Relaxed structures from a DFT study of Ni on Ti's site in TiO2 (I41/amd)

They can include metastable forms and reference structures, such as a clean host or a free molecule. Learned potentials proposed many of the starting structures, and made any amorphous part.

A periodic cell (NiO96Ti47, charge -1, atomic moments summing to 1 μB), relaxed in r2SCAN:
144
Lattice="0 -7.5551 9.58 0 7.5551 9.58 -11.3326 -7.5551 0" pbc="T T T"
O -3.781 -2.836 0.784
Ti -11.33 -8.482 1.206
Ti -7.578 -4.723 1.186
O -5.655 -4.719 1.609
O -1.896 -0.963 1.612
O -11.33 -8.517 3.195
O -7.55 -4.727 3.186
O -3.772 -4.726 3.192
O -3.778 -0.951 3.189
Ti -9.448 -4.721 3.521
Ti -9.442 -8.503 3.595
Ti -5.664 -4.722 3.583
Ti -5.665 -0.945 3.592
Ti -1.886 -0.949 3.595
O -9.447 -6.613 3.982
O -5.662 -6.611 3.998
O -5.663 -2.834 3.998
O -1.883 -2.838 4.011
O -1.878 0.941 3.982
O -9.476 -4.722 5.55
O -1.866 2.833 5.55
O -9.455 -8.497 5.585
O -5.662 -4.722 5.58
O -1.891 -4.723 5.593
O -5.67 -0.945 5.582
O -1.884 -0.942 5.584
Ti -9.458 -10.387 6.002
Ti -9.451 -6.6 5.97
Ti -5.664 -6.61 5.986
Ti -9.45 -2.846 5.97
Ti -5.664 -2.836 5.986
Ti -1.878 -2.833 6.003
Ti -1.885 0.955 5.97
O -7.559 -6.598 6.383
O -3.776 -6.613 6.396
O -0.002 -2.853 6.423
O -7.558 -2.841 6.383
O -3.776 -2.827 6.395
O -0.002 0.949 6.385
O -3.778 0.957 6.384
O -0.002 4.721 6.385
O -9.444 -10.399 7.991
O -9.446 -6.608 7.964
O -5.672 -6.617 7.97
O -1.891 -6.609 7.992
O -9.446 -2.843 7.964
O -5.671 -2.833 7.97
O -1.89 -2.842 7.991
O -5.663 0.937 7.97
O -1.889 0.947 7.965
O -1.889 4.712 7.964
Ti -7.558 -10.387 8.383
Ti -7.563 -6.609 8.374
Ti -3.78 -6.612 8.383
Ti -7.562 -2.835 8.375
Ti -3.78 -2.831 8.383
Ti -7.557 0.943 8.383
Ti -3.775 0.946 8.375
Ti -0.002 0.945 8.384
Ti -0.003 4.721 8.384
Ti -0.002 -6.608 8.454
Ti -0.001 -2.837 8.454
O -11.33 -8.497 8.784
O -7.557 -8.495 8.783
O -3.771 -8.506 8.783
O -11.33 -4.723 8.778
O -7.553 -4.723 8.785
O -3.788 -4.723 8.777
O -7.558 -0.951 8.783
O -11.33 -0.95 8.784
O -3.77 -0.94 8.784
O -3.774 2.832 8.786
O 0.001 -4.723 8.911
O -7.539 -10.378 10.363
O 0.001 -6.652 10.4
O -7.556 -6.609 10.364
O -3.799 -6.622 10.363
O -7.555 -2.837 10.363
O -3.797 -2.823 10.363
O -0.003 -2.793 10.401
O -7.54 0.932 10.363
O -3.782 0.946 10.364
O -0.002 0.954 10.358
O -0.003 4.711 10.358
Ti -11.329 -8.52 10.787
Ti -7.552 -8.497 10.776
Ti -3.775 -8.505 10.776
Ti -11.33 -4.723 10.773
Ti -7.548 -4.723 10.78
Ti -3.752 -4.724 10.765
Ni 0 -4.723 10.777
Ti -7.553 -0.949 10.776
Ti -3.774 -0.943 10.777
Ti -3.78 2.831 10.781
O -9.405 -12.274 11.154
O -9.433 -8.476 11.192
O -5.665 -8.498 11.187
O -9.442 -4.719 11.192
O -5.676 -4.72 11.189
O -1.926 -4.723 11.153
O -9.432 -0.966 11.194
O -5.665 -0.943 11.188
O -1.897 -0.92 11.194
O -1.888 2.834 11.193
O 0.001 -4.722 12.643
O -11.33 -8.488 12.776
O -7.55 -8.5 12.769
O -11.331 -4.725 12.769
O -7.557 -4.725 12.771
O -3.78 -4.724 12.765
O -7.55 -0.949 12.769
O -3.778 -0.946 12.769
Ti -1.885 -4.722 13.101
Ti -9.442 -8.495 13.175
Ti -9.444 -4.722 13.18
Ti -5.666 -4.722 13.163
Ti -5.665 -0.944 13.172
Ti -1.887 -0.94 13.175
Ti -1.886 2.833 13.18
O -9.445 -10.386 13.563
O -9.441 -6.608 13.591
O -5.661 -6.611 13.578
O -9.441 -2.838 13.591
O -5.663 -2.834 13.578
O -1.879 -2.832 13.562
O -1.883 0.947 13.592
O -9.456 -8.502 15.164
O -9.45 -4.722 15.172
O -5.679 -4.722 15.161
O -5.67 -0.945 15.162
O -1.885 -0.948 15.165
Ti -1.885 -2.846 15.55
Ti -9.457 -6.613 15.582
Ti -5.671 -6.61 15.566
Ti -5.671 -2.836 15.566
Ti -1.878 0.941 15.583
O -7.561 -6.613 15.975
O -7.561 -2.827 15.976
O -3.778 -2.841 15.963
O -0.002 0.969 16.003
O -9.444 -6.607 17.571
O -5.663 -2.833 17.55
Ti -3.775 -2.836 17.955
O -7.54 -4.723 18.357

A periodic cell (NiO96Ti47, charge +1, atomic moments summing to 0.8 μB), relaxed in r2SCAN:
144
Lattice="0 -7.5551 9.58 0 7.5551 9.58 -11.3326 -7.5551 0" pbc="T T T"
O -3.772 -2.835 0.79
Ti -7.557 -4.723 1.149
Ti -11.33 -8.495 1.241
O -5.675 -4.722 1.583
O -1.891 -0.939 1.605
O -7.597 -4.722 3.134
O -11.331 -8.519 3.202
O -3.793 -4.722 3.182
O -3.777 -0.958 3.187
Ti -9.434 -8.503 3.604
Ti -9.456 -4.722 3.558
Ti -5.68 -4.722 3.572
Ti -5.665 -0.944 3.592
Ti -1.897 -0.947 3.604
O -9.453 -6.611 3.985
O -5.692 -6.606 3.986
O -5.692 -2.838 3.986
O -1.894 -2.837 4.007
O -1.878 0.944 3.986
O -9.495 -4.722 5.547
O -1.839 2.834 5.548
O -9.454 -8.5 5.585
O -5.669 -4.722 5.564
O -1.894 -4.722 5.586
O -5.666 -0.945 5.573
O -1.88 -0.944 5.583
Ti -9.448 -10.393 5.997
Ti -9.454 -6.608 5.981
Ti -5.673 -6.607 5.981
Ti -9.454 -2.837 5.98
Ti -5.673 -2.837 5.98
Ti -1.885 -2.838 5.997
Ti -1.878 0.948 5.981
O -7.567 -6.594 6.388
O -3.779 -6.612 6.391
O -7.567 -2.851 6.387
O -0.002 -2.865 6.429
O -3.78 -2.831 6.389
O -0.001 0.933 6.41
O -3.768 0.962 6.388
O -0.001 4.735 6.41
O -9.444 -10.4 7.989
O -9.453 -6.62 7.978
O -5.674 -6.615 7.965
O -1.89 -6.602 7.988
O -9.453 -2.827 7.978
O -5.673 -2.831 7.965
O -1.891 -2.843 7.988
O -5.662 0.941 7.965
O -1.882 0.936 7.978
O -1.882 4.728 7.977
Ti -7.556 -10.377 8.368
Ti -7.564 -6.608 8.375
Ti -3.784 -6.622 8.368
Ti -0.002 -6.603 8.421
Ti -7.564 -2.836 8.375
Ti -3.785 -2.822 8.368
Ti -0.005 -2.84 8.418
Ti -7.555 0.934 8.368
Ti -3.776 0.947 8.375
Ti -0.004 0.94 8.404
Ti -0.003 4.727 8.404
O -7.555 -8.497 8.783
O -3.78 -8.503 8.783
O -7.562 -4.723 8.785
O -3.795 -4.723 8.769
O -0.002 -0.981 8.838
O -7.555 -0.948 8.783
O -3.781 -0.941 8.783
O -3.772 2.833 8.785
O -0.001 2.833 8.801
O -0.001 6.646 8.838
O -0.004 -4.722 8.911
O -7.558 -10.384 10.369
O -11.33 -6.617 10.388
O -7.555 -6.611 10.37
O -3.77 -6.617 10.367
O -11.329 -2.827 10.388
O -7.554 -2.835 10.369
O -3.77 -2.828 10.367
O -7.557 0.938 10.368
O -3.773 0.945 10.37
O -11.327 -14.124 10.463
O -11.328 -10.431 10.464
Ti -3.772 -4.723 10.728
Ti -11.33 -8.506 10.821
Ti -7.55 -8.495 10.774
Ti -3.775 -8.507 10.773
Ti -11.329 -4.723 10.795
Ti -7.551 -4.723 10.774
Ni -0.001 -4.723 10.775
Ti -7.55 -0.951 10.774
Ti -3.775 -0.94 10.774
Ti -3.774 2.831 10.774
O -9.487 -12.278 11.086
O -1.845 -4.723 11.088
O -9.438 -8.505 11.185
O -5.664 -8.5 11.175
O -9.439 -4.722 11.191
O -5.654 -4.723 11.162
O -9.438 -0.941 11.186
O -5.664 -0.945 11.177
O -1.891 -0.949 11.186
O -1.889 2.833 11.191
O -11.331 -12.277 12.639
O -3.734 -4.721 12.714
O -11.33 -8.48 12.782
O -7.551 -8.486 12.767
O -11.33 -4.722 12.777
O -7.535 -4.722 12.762
O -7.552 -0.958 12.768
O -3.778 -0.93 12.768
Ti -1.879 -4.72 13.138
Ti -9.433 -8.496 13.184
Ti -9.437 -4.722 13.177
Ti -5.652 -4.721 13.154
Ti -5.665 -0.944 13.172
Ti -1.897 -0.94 13.186
Ti -1.894 2.834 13.177
O -9.454 -10.387 13.566
O -9.44 -6.607 13.587
O -5.641 -6.606 13.567
O -9.441 -2.837 13.587
O -5.643 -2.837 13.567
O -1.879 -2.832 13.567
O -1.893 0.949 13.586
O -5.665 -4.722 15.145
O -9.453 -8.5 15.164
O -9.437 -4.722 15.166
O -5.666 -0.944 15.154
O -1.878 -0.944 15.165
Ti -9.448 -6.607 15.576
Ti -5.659 -6.608 15.56
Ti -5.659 -2.836 15.561
Ti -1.878 -2.837 15.562
Ti -1.884 0.948 15.578
O -7.555 -6.614 15.97
O -7.556 -2.83 15.971
O -3.769 -2.848 15.968
O 0 0.977 16.009
O -5.662 -2.831 17.546
O -9.445 -6.601 17.569
Ti -3.777 -2.836 17.955
O -7.54 -4.722 18.35

A periodic cell (NiO96Ti47, charge +3, atomic moments summing to 0.9 μB), relaxed in r2SCAN:
144
Lattice="0 -7.5551 9.58 0 7.5551 9.58 -11.3326 -7.5551 0" pbc="T T T"
O -3.696 -2.821 0.799
Ti -7.356 -4.751 1.118
O -5.627 -4.69 1.56
O -1.846 -0.781 1.597
O -7.718 -4.722 3.007
O -11.323 -8.569 3.223
O -3.809 -4.716 3.191
O -3.768 -0.944 3.17
Ti -9.421 -8.512 3.615
Ti -5.664 -4.715 3.603
Ti -1.89 -0.906 3.597
Ti -9.492 -4.733 3.697
O -9.503 -6.618 4.011
O -5.741 -6.593 3.976
O -5.736 -2.839 3.975
O -1.913 -2.818 3.994
O -1.819 0.975 3.996
O -5.704 -4.716 5.545
O -9.45 -8.509 5.604
O -9.498 -4.721 5.569
O -1.893 -4.707 5.591
O -5.66 -0.947 5.561
O -1.908 -0.921 5.575
O -1.84 2.851 5.57
Ti -9.44 -10.405 6
Ti -9.453 -6.654 6.011
Ti -5.703 -6.613 5.978
Ti -9.447 -2.783 6.003
Ti -5.693 -2.82 5.978
Ti -1.936 -2.808 5.97
Ti -1.893 0.966 5.984
O -7.581 -6.597 6.394
O -3.806 -6.585 6.374
O -7.581 -2.845 6.399
O -3.804 -2.842 6.376
O -0.02 -2.832 6.408
O -0.007 0.936 6.42
O -3.769 0.978 6.384
O -0.008 4.749 6.428
O -9.474 -10.458 7.993
O -9.461 -6.637 7.991
O -5.691 -6.612 7.96
O -1.916 -6.627 7.974
O -9.469 -2.782 8
O -5.687 -2.835 7.964
O -1.918 -2.793 7.966
O -5.66 0.927 7.958
O -1.89 0.939 7.984
O -1.886 4.774 7.992
Ti -0.041 -2.804 8.325
Ti -7.577 -10.4 8.375
Ti -7.564 -6.624 8.397
Ti -3.804 -6.617 8.377
Ti -7.568 -2.846 8.392
Ti -3.805 -2.822 8.376
Ti -7.545 0.913 8.359
Ti -3.785 0.945 8.385
Ti -0.018 0.955 8.37
Ti -0.02 4.732 8.373
O -7.558 -8.523 8.794
O -3.799 -8.497 8.783
O -7.58 -4.735 8.792
O -3.784 -4.718 8.774
O -7.562 -0.953 8.788
O -0.009 -0.978 8.843
O -3.802 -0.938 8.787
O -3.774 2.839 8.795
O -0.003 2.856 8.803
O -0.18 -4.717 8.911
O -0.011 6.758 8.946
O -7.699 -10.442 10.373
O -7.564 -6.632 10.379
O -3.838 -6.611 10.355
O -7.56 -2.844 10.373
O -3.771 -2.833 10.361
O -7.544 0.93 10.363
O -3.75 0.946 10.375
O -0.009 0.953 10.388
O -0.029 4.707 10.411
O -11.32 -10.408 10.466
O -10.8 -13.883 10.68
Ti -3.81 -4.719 10.732
O -9.777 -12.928 10.831
Ti -7.55 -8.53 10.772
Ti -3.762 -8.486 10.771
Ti -11.305 -4.756 10.821
Ti -7.549 -4.738 10.776
Ni -0.121 -4.583 10.77
Ti -7.545 -0.966 10.778
Ti -3.788 -0.944 10.769
Ti -0.001 -0.864 10.845
Ti -3.684 2.841 10.758
Ti -11.312 -1.103 10.853
O -5.669 -8.569 11.163
O -9.458 -8.529 11.19
O -1.884 -4.806 11.169
O -9.443 -4.723 11.194
O -5.662 -4.715 11.173
O -9.438 -0.955 11.199
O -5.665 -0.958 11.18
O -1.88 -1.004 11.184
O -1.87 2.821 11.21
O -11.296 -12.088 12.629
O -3.743 -4.712 12.738
O -7.554 -8.466 12.756
O -11.328 -4.713 12.785
O -7.539 -4.724 12.765
O -7.554 -0.947 12.77
O -3.779 -0.898 12.762
O -0.003 -0.9 12.791
Ti -9.43 -8.497 13.184
Ti -5.665 -8.496 13.154
Ti -9.427 -4.721 13.185
Ti -5.661 -4.713 13.174
Ti -1.9 -4.696 13.155
Ti -5.663 -0.942 13.174
Ti -1.906 -0.935 13.193
Ti -1.893 2.848 13.209
O -9.419 -10.37 13.6
O -9.43 -6.603 13.592
O -5.634 -6.607 13.564
O -9.421 -2.839 13.598
O -5.643 -2.828 13.579
O -1.907 -2.815 13.588
O -1.901 0.958 13.588
O -9.473 -8.483 15.183
O -9.45 -4.72 15.173
O -5.682 -4.719 15.153
O -5.668 -0.937 15.156
O -1.894 -0.931 15.171
Ti -5.644 -6.609 15.548
Ti -9.408 -6.594 15.568
Ti -5.667 -2.833 15.571
Ti -1.906 -2.823 15.572
Ti -1.948 0.952 15.57
O -7.549 -6.633 15.96
O -7.566 -2.825 15.98
O -3.78 -2.849 15.981
O -0.008 0.981 16.005
O -9.443 -6.55 17.562
O -5.673 -2.827 17.563
Ti -0.008 0.999 17.872
Ti -3.795 -2.821 17.969
O -7.486 -4.742 18.33

A periodic cell (NiO48Ti23, charge +4, net moment 4 μB), relaxed in HSE06:
72
Lattice="0 0 9.58 -7.5551 7.5551 0 -9.4438 -1.8888 4.79" pbc="T T T"
Ti -3.986 2.865 1.133
Ti -7.532 6.334 1.259
O -5.727 2.819 1.579
O -9.404 6.693 1.577
O -3.818 2.841 3.116
O -11.318 6.674 3.149
O -7.613 2.719 3.189
O -7.544 6.581 3.159
Ti -9.435 6.758 3.534
Ti -5.634 -0.938 3.57
Ti -5.757 2.834 3.615
Ti -9.475 3.115 3.583
O -1.825 1.029 3.943
O -9.451 4.819 3.916
O -5.683 0.942 4.012
O -13.202 4.738 3.992
O -5.698 4.702 3.979
O -9.401 -0.026 4.756
O -9.426 2.881 5.442
O -5.659 2.838 5.547
O -9.492 6.642 5.509
O -5.726 -0.926 5.551
O -13.203 2.836 5.572
O -9.417 -0.708 5.859
Ti -5.653 0.946 5.944
Ti -1.955 0.951 5.928
Ti -13.218 4.749 5.965
Ti -5.654 4.718 5.974
Ti -9.465 4.79 6.005
O -3.791 0.935 6.363
O -11.203 1.165 6.383
Ni -9.4 1.264 6.385
O -15.121 4.72 6.366
O -11.332 4.762 6.38
O -7.553 4.753 6.401
O -7.586 1.092 6.537
O -1.824 1 7.873
O -13.214 4.73 7.94
O -9.445 4.704 7.916
O -5.59 0.913 7.98
O -5.676 4.695 7.96
O -9.478 1.068 8.179
Ti -7.539 4.594 8.32
Ti -7.337 0.906 8.407
Ti -3.684 0.984 8.38
Ti -15.088 4.691 8.35
Ti -11.344 4.791 8.36
Ti -11.557 1.054 8.545
O -7.544 -0.951 8.743
O -7.59 2.79 8.809
O -3.813 2.846 8.773
O -11.324 2.876 8.794
O -7.559 6.53 8.845
O -11.267 6.644 8.783
O -3.672 0.999 10.339
O -15.046 4.697 10.315
O -7.551 0.895 10.378
O -11.462 0.979 10.383
O -7.587 4.627 10.404
O -11.316 4.761 10.355
Ti -7.435 -1.004 10.695
Ti -7.663 2.693 10.796
Ti -11.364 2.922 10.808
Ti -11.282 6.649 10.754
O -9.433 -1.096 11.008
O -5.626 -0.916 11.159
O -9.482 2.81 11.183
O -13.226 2.886 11.208
O -7.565 -0.977 12.674
Ti -9.391 -1.333 12.796
O -11.321 2.796 12.769
Ti -13.226 2.86 13.168

A periodic cell (NiO48Ti23, charge +3, net moment 1 μB), relaxed in HSE06:
72
Lattice="0 0 9.58 -7.5551 7.5551 0 -9.4438 -1.8888 4.79" pbc="T T T"
Ti -3.807 2.857 1.164
Ti -7.514 6.408 1.259
O -5.695 2.833 1.612
O -9.397 6.743 1.61
O -11.297 6.575 3.145
O -7.575 2.759 3.185
O -3.772 2.836 3.152
O -7.545 6.527 3.208
Ti -9.503 2.882 3.514
Ti -5.636 -0.973 3.58
Ti -5.699 2.806 3.587
Ti -9.426 6.665 3.564
O -5.584 0.926 3.969
O -1.829 0.972 3.999
O -13.236 4.719 3.998
O -5.649 4.689 4.031
O -9.445 4.683 4.081
O -9.581 0.973 4.157
O -13.243 2.832 5.547
O -5.605 -0.966 5.553
O -5.796 2.776 5.568
O -9.439 6.676 5.579
O -9.485 2.83 5.783
O -8.883 -0.639 5.893
Ti -5.443 0.907 5.91
O -7.9 0.301 6.037
Ni -9.553 1.04 6.005
Ti -1.821 1.052 5.962
Ti -13.216 4.705 5.982
Ti -5.691 4.655 5.982
Ti -9.463 4.922 6.038
O -11.362 0.966 6.381
O -3.733 0.992 6.369
O -15.094 4.694 6.423
O -11.316 4.663 6.403
O -7.593 4.66 6.422
O -5.872 0.945 7.755
O -9.411 1.043 7.84
O -1.914 0.988 7.973
O -13.216 4.726 7.964
O -5.713 4.784 7.966
O -9.441 4.878 8.003
Ti -11.376 0.989 8.318
Ti -3.731 0.957 8.401
Ti -15.088 4.683 8.396
Ti -11.346 4.741 8.391
Ti -7.577 4.666 8.37
Ti -7.611 0.887 8.46
O -7.589 -0.978 8.819
O -3.868 2.834 8.773
O -11.329 2.854 8.795
O -7.589 2.857 8.806
O -11.395 6.644 8.779
O -7.558 6.814 8.991
O -7.577 0.927 10.326
O -11.296 0.974 10.339
O -3.796 0.959 10.328
O -15.136 4.692 10.387
O -11.304 4.745 10.358
O -7.583 4.689 10.396
Ti -7.475 -1.04 10.787
Ti -7.548 2.768 10.804
Ti -11.386 2.867 10.761
Ti -11.291 6.633 10.764
O -5.65 -0.953 11.174
O -13.254 2.784 11.173
O -9.464 2.836 11.226
O -9.429 -0.902 11.25
O -11.372 2.856 12.747
O -7.532 -0.899 12.755
Ti -9.408 -0.869 13.119
Ti -13.264 2.844 13.159

A periodic cell (NiO48Ti23, charge +2), relaxed in HSE06:
72
Lattice="0 0 9.58 -7.5551 7.5551 0 -9.4438 -1.8888 4.79" pbc="T T T"
Ti -3.804 2.855 1.177
Ti -7.523 6.406 1.273
O -5.7 2.839 1.624
O -9.4 6.74 1.606
O -11.304 6.594 3.146
O -7.582 2.761 3.192
O -3.772 2.837 3.162
O -7.546 6.534 3.213
Ti -5.641 -0.966 3.576
Ti -5.704 2.821 3.58
Ti -9.493 2.873 3.644
Ti -9.432 6.649 3.604
O -5.592 0.935 3.971
O -1.822 0.971 3.992
O -13.225 4.725 3.998
O -9.451 4.714 4.022
O -5.655 4.693 4.037
O -9.607 0.912 4.143
O -5.631 -0.958 5.547
O -13.235 2.839 5.555
O -5.791 2.789 5.577
O -9.459 2.871 5.594
O -9.446 6.643 5.559
O -8.872 -0.604 5.941
Ti -5.462 0.911 5.911
Ti -1.829 0.979 5.949
O -7.9 0.361 6.042
Ni -9.567 1.065 5.988
Ti -13.209 4.709 5.987
Ti -9.467 4.745 6.008
Ti -5.674 4.663 5.995
O -11.372 0.964 6.381
O -3.747 0.979 6.357
O -15.098 4.689 6.426
O -11.338 4.733 6.419
O -7.567 4.751 6.441
O -5.858 0.95 7.768
O -9.415 1.109 7.834
O -1.927 0.952 7.957
O -13.225 4.726 7.974
O -9.443 4.792 7.986
O -5.696 4.77 7.982
Ti -11.372 0.995 8.33
Ti -7.617 0.919 8.449
Ti -3.747 0.955 8.398
Ti -15.09 4.694 8.399
Ti -11.344 4.74 8.395
Ti -7.566 4.692 8.368
O -7.601 -0.965 8.809
O -3.849 2.831 8.778
O -11.351 2.857 8.803
O -7.563 2.87 8.808
O -11.384 6.64 8.782
O -7.562 6.798 8.993
O -7.583 0.933 10.316
O -11.306 0.957 10.336
O -3.805 0.957 10.324
O -15.107 4.707 10.382
O -11.294 4.742 10.365
O -7.593 4.691 10.409
Ti -7.474 -1.027 10.777
Ti -11.333 2.833 10.778
Ti -7.591 2.772 10.815
Ti -11.274 6.618 10.77
O -9.433 -0.918 11.24
O -5.653 -0.945 11.173
O -13.242 2.794 11.19
O -9.457 2.807 11.218
O -7.535 -0.903 12.746
O -11.356 2.846 12.752
Ti -9.42 -0.885 13.105
Ti -13.239 2.845 13.16

A periodic cell (NiO48Ti23, charge +1, net moment 1 μB), relaxed in HSE06:
72
Lattice="0 0 9.58 -7.5551 7.5551 0 -9.4438 -1.8888 4.79" pbc="T T T"
Ti -3.742 2.819 1.143
Ti -7.544 6.616 1.23
O -5.652 2.822 1.589
O -9.449 6.595 1.632
O -3.729 2.826 3.117
O -7.526 2.807 3.171
O -11.325 6.555 3.176
O -7.558 6.57 3.188
Ti -9.438 2.825 3.52
Ti -5.676 -0.957 3.589
Ti -5.65 2.834 3.568
Ti -9.458 6.617 3.573
O -5.621 0.937 3.991
O -1.896 0.913 4.008
O -13.225 4.711 4.004
O -5.636 4.71 4.003
O -9.437 4.625 4.121
O -9.44 0.986 4.156
O -5.657 2.828 5.546
O -5.657 -0.96 5.563
O -9.444 -0.921 5.624
O -13.224 2.824 5.551
O -9.429 6.63 5.598
Ti -5.665 0.935 5.947
O -9.423 2.711 5.896
Ni -9.43 0.886 6.017
Ti -1.874 1.01 6.006
Ti -13.222 4.705 5.983
Ti -5.676 4.698 5.976
Ti -9.434 4.876 6.061
O -11.283 0.947 6.342
O -7.591 0.96 6.342
O -3.779 0.946 6.395
O -15.1 4.716 6.417
O -11.312 4.661 6.404
O -7.563 4.661 6.409
O -9.436 0.827 7.861
O -5.703 0.931 7.915
O -1.896 0.961 7.973
O -13.206 4.703 7.962
O -5.673 4.733 7.957
O -9.432 4.821 8.003
Ti -11.324 0.929 8.322
Ti -7.55 0.923 8.343
Ti -3.778 0.924 8.361
Ti -15.098 4.719 8.389
Ti -11.336 4.705 8.388
Ti -7.543 4.717 8.415
O -7.535 -0.962 8.8
O -11.273 2.813 8.79
O -7.579 2.836 8.791
O -3.797 2.819 8.779
O -11.357 6.604 8.796
O -7.531 6.655 8.843
O -11.316 0.943 10.329
O -7.58 0.941 10.321
O -3.775 0.929 10.347
O -15.146 4.716 10.366
O -11.34 4.705 10.354
O -7.549 4.719 10.366
Ti -7.563 -0.956 10.779
Ti -11.358 2.833 10.767
Ti -7.506 2.811 10.758
Ti -11.341 6.609 10.771
O -9.446 -0.902 11.233
O -5.672 -0.944 11.198
O -13.221 2.824 11.181
O -9.437 2.825 11.235
O -7.557 -0.923 12.766
O -11.335 2.81 12.753
Ti -9.433 -0.93 13.229
Ti -13.227 2.835 13.164

A periodic cell (NiO48Ti23), relaxed in HSE06:
72
Lattice="0 0 9.58 -7.5551 7.5551 0 -9.4438 -1.8888 4.79" pbc="T T T"
Ti -3.75 2.817 1.161
Ti -7.558 6.626 1.249
O -5.657 2.833 1.609
O -9.45 6.609 1.639
O -3.737 2.822 3.134
O -7.537 2.809 3.187
O -11.329 6.577 3.186
O -7.557 6.577 3.195
Ti -5.674 -0.956 3.595
Ti -5.659 2.845 3.578
Ti -9.458 6.602 3.622
Ti -9.437 2.821 3.652
O -5.635 0.943 4.002
O -1.874 0.924 4.011
O -13.211 4.714 4.013
O -5.64 4.716 4.013
O -9.438 0.938 4.141
O -9.432 4.677 4.063
O -5.673 -0.954 5.565
O -9.439 -0.918 5.642
O -13.217 2.828 5.565
O -9.446 2.792 5.644
O -5.658 2.836 5.561
O -9.438 6.598 5.59
Ni -9.441 0.94 5.995
Ti -5.684 0.941 5.951
Ti -1.88 0.936 5.996
Ti -13.215 4.713 5.993
Ti -9.431 4.689 6.037
Ti -5.659 4.713 5.993
O -11.294 0.929 6.346
O -7.584 0.953 6.349
O -3.779 0.942 6.401
O -15.102 4.719 6.426
O -11.332 4.724 6.425
O -7.54 4.726 6.431
O -9.439 0.937 7.851
O -5.696 0.928 7.928
O -1.895 0.939 7.975
O -13.216 4.708 7.978
O -9.432 4.722 7.987
O -5.658 4.725 7.976
Ti -11.322 0.935 8.336
Ti -7.556 0.941 8.335
Ti -3.779 0.922 8.367
Ti -15.1 4.728 8.394
Ti -11.335 4.705 8.395
Ti -7.535 4.721 8.412
O -7.563 -0.945 8.797
O -11.308 2.819 8.799
O -7.546 2.838 8.804
O -3.785 2.819 8.789
O -11.336 6.6 8.802
O -7.546 6.64 8.848
O -11.312 0.932 10.331
O -7.581 0.943 10.332
O -3.791 0.928 10.35
O -15.118 4.725 10.366
O -11.327 4.707 10.366
O -7.563 4.722 10.379
Ti -7.565 -0.938 10.783
Ti -11.311 2.809 10.783
Ti -7.55 2.822 10.781
Ti -11.328 6.602 10.782
O -9.444 -0.92 11.238
O -5.671 -0.939 11.203
O -13.21 2.828 11.201
O -9.435 2.81 11.24
O -7.556 -0.941 12.769
O -11.322 2.803 12.767
Ti -9.441 -0.946 13.235
Ti -13.207 2.833 13.173

A periodic cell (NiO48Ti23, charge -1, net moment 1 μB), relaxed in HSE06:
72
Lattice="0 0 9.58 -7.5551 7.5551 0 -9.4438 -1.8888 4.79" pbc="T T T"
Ti -3.748 2.817 1.193
Ti -7.557 6.627 1.214
O -5.683 2.825 1.631
O -9.452 6.595 1.626
O -7.557 2.816 3.195
O -3.777 2.831 3.179
O -11.333 6.597 3.181
O -7.554 6.592 3.186
Ti -5.671 -0.948 3.6
Ti -5.674 2.836 3.59
Ti -9.447 6.617 3.609
Ti -9.442 2.827 3.67
O -5.647 0.941 4.012
O -1.88 0.944 4.003
O -13.212 4.714 4.013
O -9.443 4.719 4.018
O -5.658 4.72 4.016
O -9.437 0.937 4.141
O -9.442 -1.01 5.603
O -5.656 -0.958 5.568
O -13.232 2.832 5.569
O -5.651 2.839 5.573
O -9.442 2.883 5.605
O -9.433 6.625 5.567
Ni -9.439 0.937 5.995
Ti -5.685 0.942 5.983
Ti -1.874 0.944 5.994
Ti -13.215 4.713 5.993
Ti -9.43 4.688 6.005
Ti -5.657 4.717 5.994
O -11.384 0.936 6.386
O -7.494 0.946 6.387
O -3.753 0.95 6.422
O -15.099 4.704 6.422
O -11.334 4.737 6.421
O -7.539 4.739 6.416
O -9.439 0.935 7.85
O -5.656 0.923 7.97
O -1.877 0.935 7.984
O -13.216 4.708 7.976
O -9.435 4.713 7.976
O -5.656 4.705 7.971
Ti -11.329 0.94 8.319
Ti -7.55 0.936 8.319
Ti -3.764 0.93 8.381
Ti -15.108 4.725 8.39
Ti -11.327 4.707 8.39
Ti -7.545 4.705 8.399
O -7.555 -0.951 8.796
O -11.312 2.825 8.797
O -7.544 2.819 8.794
O -3.776 2.821 8.802
O -11.319 6.598 8.806
O -7.537 6.599 8.807
O -11.313 0.941 10.341
O -7.578 0.934 10.34
O -3.797 0.925 10.363
O -15.112 4.724 10.364
O -11.333 4.707 10.364
O -7.567 4.695 10.357
Ti -7.57 -0.932 10.784
Ti -11.306 2.803 10.785
Ti -7.558 2.816 10.783
Ti -11.33 6.598 10.783
O -9.437 -0.924 11.229
O -5.671 -0.945 11.205
O -13.209 2.832 11.205
O -9.443 2.811 11.229
O -7.551 -0.945 12.77
O -11.327 2.808 12.77
Ti -13.21 2.825 13.179
Ti -9.438 -0.951 13.25
